Relaxed structures: Mg3CdZn3O7

One point defect at a time was put into Mg3CdZn3O7: O vacancy (site 1 of 7); Cd-on-Mg antisite (site 1 of 3); Zn vacancy (site 3 of 3). The perfect cell has 28 atoms. Its lattice was held, and the atoms relaxed.

Mg3CdZn3O7 (Cm), relaxed in r2SCAN+rVV10:
{"group": "Cm", "cell": {"a": 10.823, "b": 3.262, "c": 9.767, "beta": 95.32}, "sites": [["Cd", "2a", 0.2863, 0, 0.145], ["Mg", "2a", 0.2156, 0.5, 0.843], ["Mg", "2a", 0.3568, 0.5, 0.4412], ["Mg", "2a", 0.4317, 0, 0.7175], ["O", "2a", 0.0432, 0.5, 0.8896], ["O", "2a", 0.089, 0, 0.183], ["O", "2a", 0.1775, 0.5, 0.4646], ["O", "2a", 0.2525, 0, 0.7412], ["O", "2a", 0.3271, 0.5, 0.0103], ["O", "2a", 0.394, 0, 0.3435], ["O", "2a", 0.4653, 0.5, 0.6144], ["Zn", "2a", 0.0056, 0, 0.994], ["Zn", "2a", 0.0656, 0.5, 0.2927], ["Zn", "2a", 0.1396, 0, 0.5698]]}

A neutral O vacancy (site 1 of 7) in Mg3CdZn3O7 (Cm), 28-atom cell, relaxed in r2SCAN:
27
Lattice="5.4263 1.6352 0.0204 0 6.5409 0 -0.9498 -3.2705 9.7466" pbc="T T T"
Zn 0.054 6.513 0.006
O 3.547 1.557 0.21
O 3.477 4.99 0.188
Cd 3.008 3.277 1.423
Cd 2.499 6.543 1.48
O 0.823 3.264 1.789
Zn 0.534 1.579 2.815
Zn 0.452 4.949 2.78
O 3.975 6.557 3.236
O 4.062 3.252 3.339
Mg 3.514 4.92 4.239
Mg 3.514 1.618 4.274
O 1.538 1.629 4.532
O 1.521 4.913 4.484
Zn 1.005 3.282 5.54
Zn 1.014 -0.012 5.57
O 4.493 1.623 5.997
O 4.483 4.918 5.97
Mg 4.013 -0.006 7.017
Mg 4.006 3.277 6.98
O 2.034 3.281 7.24
O 2.04 -0.009 7.281
Mg 1.541 -1.648 8.294
Mg 1.534 1.648 8.256
O -0.407 -1.642 8.722
O -0.4 1.644 8.67
Zn 4.472 1.669 9.744

A neutral O vacancy (site 1 of 7) in Mg3CdZn3O7 (Cm), 28-atom cell, relaxed in PBEsol:
27
Lattice="5.4311 1.6377 0.0268 0 6.5509 0 -0.939 -3.2754 9.7194" pbc="T T T"
Zn 0.059 6.524 0.027
O 3.554 1.555 0.225
O 3.479 5 0.202
Cd 3.011 3.279 1.419
Cd 2.505 6.553 1.483
O 0.835 3.27 1.784
Zn 0.544 1.579 2.8
Zn 0.461 4.96 2.766
O 3.986 6.568 3.214
O 4.077 3.255 3.319
Mg 3.524 4.927 4.219
Mg 3.524 1.62 4.256
O 1.542 1.631 4.519
O 1.524 4.922 4.469
Zn 1.011 3.288 5.524
Zn 1.021 -0.012 5.554
O 4.507 1.625 5.984
O 4.497 4.926 5.955
Mg 4.024 -0.007 7.006
Mg 4.018 3.283 6.968
O 2.04 3.286 7.221
O 2.045 -0.01 7.262
Mg 1.539 1.651 8.24
Mg 1.547 -1.651 8.281
O -0.404 -1.646 8.714
O -0.397 1.649 8.661
Zn 4.484 1.671 9.73

A neutral O vacancy (site 1 of 7) in Mg3CdZn3O7 (Cm), 28-atom cell, relaxed in r2SCAN+rVV10:
27
Lattice="5.4113 1.6308 0.0216 0 6.523 0 -0.9449 -3.2615 9.7207" pbc="T T T"
Zn 0.059 6.493 0.028
O 3.537 1.549 0.214
O 3.465 4.979 0.189
Cd 2.997 3.268 1.422
Cd 2.492 6.525 1.479
O 0.818 3.255 1.786
Zn 0.533 1.566 2.799
Zn 0.453 4.95 2.759
O 3.964 6.541 3.221
O 4.052 3.242 3.331
Mg 3.507 4.908 4.226
Mg 3.505 1.612 4.265
O 1.534 1.623 4.515
O 1.517 4.902 4.463
Zn 1.004 3.275 5.518
Zn 1.013 -0.013 5.553
O 4.482 1.617 5.985
O 4.472 4.906 5.954
Mg 4.004 -0.009 7.006
Mg 3.997 3.27 6.965
O 2.029 3.273 7.218
O 2.035 -0.011 7.263
Mg 1.53 1.645 8.233
Mg 1.539 -1.646 8.275
O -0.404 -1.642 8.708
O -0.397 1.642 8.652
Zn 4.462 1.664 9.72

A neutral Cd-on-Mg antisite (site 1 of 3) in Mg3CdZn3O7 (Cm), 28-atom cell, relaxed in r2SCAN:
28
Lattice="5.4263 1.6352 0.0204 0 6.5409 0 -0.9498 -3.2705 9.7466" pbc="T T T"
O 3.475 4.921 0.13
O 3.573 1.614 0.327
Cd 2.922 3.31 1.477
Cd 2.949 6.491 1.526
O 0.788 -0.015 1.812
O 0.748 3.286 1.774
Zn 0.411 1.64 2.816
Zn 0.423 4.901 2.873
O 3.956 3.282 3.383
O 3.969 6.531 3.429
Mg 3.47 1.646 4.321
Mg 3.471 4.896 4.349
O 1.504 1.648 4.452
O 1.509 4.896 4.523
Zn 1.003 0.025 5.472
Zn 0.99 3.249 5.501
O 4.535 1.64 5.978
O 4.507 4.902 6.018
Mg 4.034 0.019 6.962
Mg 4.059 3.253 6.986
O 2.091 0.134 7.104
O 2.11 3.145 7.118
Cd 1.538 -1.628 8.224
Mg 1.536 1.638 8.217
O -0.571 -1.64 8.72
O -0.381 1.633 8.673
Zn 4.469 1.665 9.72
Zn -0.892 3.237 9.73

A neutral Cd-on-Mg antisite (site 1 of 3) in Mg3CdZn3O7 (Cm), 28-atom cell, relaxed in PBEsol:
28
Lattice="5.4311 1.6377 0.0268 0 6.5509 0 -0.939 -3.2754 9.7194" pbc="T T T"
O 3.488 4.927 0.143
O 3.576 1.618 0.327
Cd 2.928 3.313 1.472
Cd 2.95 6.503 1.518
O 0.796 -0.014 1.809
O 0.763 3.29 1.774
Zn 0.418 1.642 2.809
Zn 0.429 4.908 2.862
O 3.965 3.286 3.366
O 3.977 6.541 3.409
Mg 3.476 1.647 4.306
Mg 3.475 4.904 4.331
O 1.505 1.65 4.446
O 1.508 4.905 4.513
Zn 1.006 0.023 5.461
Zn 0.992 3.255 5.487
O 4.544 1.643 5.966
O 4.518 4.908 6.003
Mg 4.05 0.017 6.952
Mg 4.068 3.26 6.976
O 2.099 0.13 7.089
O 2.113 3.152 7.101
Cd 1.55 -1.631 8.202
Mg 1.543 1.639 8.205
O -0.552 -1.642 8.706
O -0.376 1.636 8.661
Zn 4.492 1.667 9.707
Zn -0.881 3.243 9.706

A neutral Cd-on-Mg antisite (site 1 of 3) in Mg3CdZn3O7 (Cm), 28-atom cell, relaxed in r2SCAN+rVV10:
28
Lattice="5.4113 1.6308 0.0216 0 6.523 0 -0.9449 -3.2615 9.7207" pbc="T T T"
O 3.464 4.907 0.129
O 3.562 1.608 0.329
Cd 2.913 3.301 1.475
Cd 2.942 6.471 1.527
O 0.785 -0.016 1.807
O 0.743 3.278 1.768
Zn 0.41 1.635 2.805
Zn 0.423 4.887 2.865
O 3.945 3.273 3.376
O 3.959 6.513 3.424
Mg 3.461 1.642 4.313
Mg 3.462 4.882 4.341
O 1.501 1.645 4.436
O 1.507 4.883 4.509
Zn 1.002 0.025 5.453
Zn 0.988 3.24 5.484
O 4.525 1.636 5.964
O 4.497 4.888 6.005
Mg 4.026 0.019 6.946
Mg 4.05 3.244 6.97
O 2.088 0.134 7.083
O 2.106 3.137 7.097
Cd 1.536 -1.622 8.202
Mg 1.534 1.634 8.194
O -0.568 -1.636 8.698
O -0.377 1.629 8.65
Zn 4.459 1.661 9.695
Zn -0.886 3.227 9.704

A neutral Zn vacancy (site 3 of 3) in Mg3CdZn3O7 (Cm), 28-atom cell, spin-polarized, relaxed in r2SCAN:
27
Lattice="5.4263 1.6352 0.0204 0 6.5409 0 -0.9498 -3.2705 9.7466" pbc="T T T"
O 3.497 4.912 0.106
O 3.516 1.63 0.164
Cd 2.959 3.289 1.457
Cd 2.971 6.521 1.453
O 0.775 3.295 1.693
O 0.799 -0.013 1.79
Zn 0.496 1.666 2.786
Zn 0.441 4.886 2.833
O 4.056 3.286 3.314
O 3.966 6.533 3.361
Mg 3.566 1.664 4.298
O 1.598 1.925 4.344
Mg 3.504 4.883 4.303
O 1.559 4.644 4.381
Zn 0.952 3.259 5.585
O 4.46 4.891 6.014
O 4.241 1.634 6.079
Mg 4.061 -0.009 7.014
Mg 3.945 3.273 7.013
O 1.971 3.288 7.26
O 2.166 -0.026 7.548
Mg 1.478 1.665 8.225
Mg 1.495 -1.684 8.29
O -0.399 -1.657 8.712
O -0.428 1.655 8.668
Zn -0.931 0.005 9.634
Zn -0.917 3.262 9.708

A neutral Zn vacancy (site 3 of 3) in Mg3CdZn3O7 (Cm), 28-atom cell, spin-polarized, relaxed in PBEsol:
27
Lattice="5.4311 1.6377 0.0268 0 6.5509 0 -0.939 -3.2754 9.7194" pbc="T T T"
O 3.511 4.927 0.126
O 3.526 1.622 0.18
Cd 2.966 3.292 1.441
Cd 2.968 6.53 1.451
O 0.787 3.296 1.7
O 0.803 -0.01 1.792
Zn 0.502 1.666 2.796
Zn 0.458 4.896 2.833
O 4.057 3.291 3.295
O 3.985 6.545 3.341
Mg 3.549 1.662 4.277
O 1.585 1.908 4.343
Mg 3.511 4.898 4.294
O 1.559 4.677 4.377
Zn 0.975 3.27 5.563
O 4.49 4.902 5.999
O 4.234 1.639 6.068
Mg 4.04 -0.017 7.014
Mg 3.965 3.291 7.009
O 1.986 3.29 7.238
O 2.154 -0.031 7.484
Mg 1.506 1.639 8.189
Mg 1.513 -1.664 8.255
O -0.389 -1.658 8.706
O -0.412 1.655 8.663
Zn -0.917 0.003 9.614
Zn -0.903 3.268 9.683

A neutral Zn vacancy (site 3 of 3) in Mg3CdZn3O7 (Cm), 28-atom cell, spin-polarized, relaxed in r2SCAN+rVV10:
27
Lattice="5.4113 1.6308 0.0216 0 6.523 0 -0.9449 -3.2615 9.7207" pbc="T T T"
O 3.485 4.894 0.102
O 3.502 1.625 0.161
Cd 2.961 6.5 1.446
Cd 2.949 3.279 1.456
O 0.769 3.285 1.695
O 0.794 -0.012 1.787
Zn 0.498 1.659 2.787
Zn 0.44 4.875 2.829
O 4.043 3.28 3.308
O 3.952 6.516 3.351
Mg 3.562 1.659 4.291
O 1.597 1.907 4.342
Mg 3.49 4.873 4.296
O 1.549 4.644 4.379
Zn 0.951 3.248 5.567
O 4.45 4.879 5.999
O 4.26 1.634 6.063
Mg 4.052 -0.006 6.994
Mg 3.941 3.265 6.998
O 1.971 3.276 7.237
O 2.155 -0.026 7.506
Mg 1.474 1.656 8.196
Mg 1.492 -1.677 8.26
O -0.397 -1.652 8.69
O -0.425 1.65 8.651
Zn -0.927 0.004 9.612
Zn -0.914 3.255 9.685
